Computed properties of Lu2InSe (R-3m)

This crystal was derived from Sc2InSe (R-3m) by replacing Sc by Lu.

We optimised the atoms and lattice with plane-wave r2SCAN in our DFT code, keeping the symmetry. For comparison we relaxed it with PBEsol (our DFT code).

Computing times, on virtual CPUs of a shared AMD EPYC server
Method | k-points | One run
r2SCAN (our DFT code) | 11×11×11 | 73 s on 1 CPU
r2SCAN (VASP) | 11×11×11 | not given
PBEsol (our DFT code) | 11×11×11 | 48 s on 1 CPU
r2SCAN+SOC (our DFT code) | 11×11×11 | 2.1 min on 2 CPUs
MS-PBEl (VASP) | 11×11×11 | not given
HSE06 (our DFT code) | 9×9×9 | 47 s on 8 CPUs
One run is the wall time to compute the 4-atom cell from scratch, at fixed geometry with those k-points, plus any analysis of its bands, orbitals and charges, which differs between methods.

The plasma energy is the unscreened one, from the bands' slopes on the Fermi surface, which was sampled on a fine grid of its own, and not on the k-mesh. It is not the plasmon's energy, which is shifted by transitions between bands. Among metals that have been measured, Drude fits to optical data mostly come within 10% of such values for simple and noble metals. They are up to about 40% lower for transition metals and their compounds, and lower still for strongly correlated ones. The mean over directions is a root mean square. The product ρλ of resistivity and mean free path follows from the Fermi surface alone, which was sampled on a fine grid of its own, and not on the k-mesh. It assumes one mean free path λ for all electrons, and gives neither ρ nor λ by itself. The smaller it is, the less resistivity a thin film's or wire's surfaces add. As a guide to real films it is rough: among metals that have been measured, fits to resistivity against thickness match it for some, and are larger for most, at times tenfold. The mean over directions is a harmonic one.

Property | r2SCAN | PBEsol
Formation energy (eV/atom) | −1.138 | −1.011
Volume per atom (Å³) | 24.61 | 23.80
Drude plasma energy (mean over directions), in eV | 4.09 | 4.05
Resistivity times mean free path, ρλ (mean over directions), in 10⁻¹⁶ Ω m² | 18.1 | 18.3

It has no band gap in r2SCAN, and the states at the Fermi level are mainly Lu d. It has none in HSE06 either.

At 0 K, PBEsol finds no imaginary vibration at the zone centre, though the machine-learned potential PET-MAD-S 1.6 finds it unstable, with imaginary vibration in a supercell of 16 atoms (down to 59i cm⁻¹).

The crystal is trigonal (R-3m). Its primitive cell in extended XYZ format, in Å:
4
Lattice="-1.9104 3.3089 0 1.9104 3.3089 0 -1.9104 -1.103 -7.7851" pbc="T T T"
Lu 0 2.206 -2.154
Lu -1.91 3.309 -5.631
Se -1.91 1.103 -3.893
In 0 0 0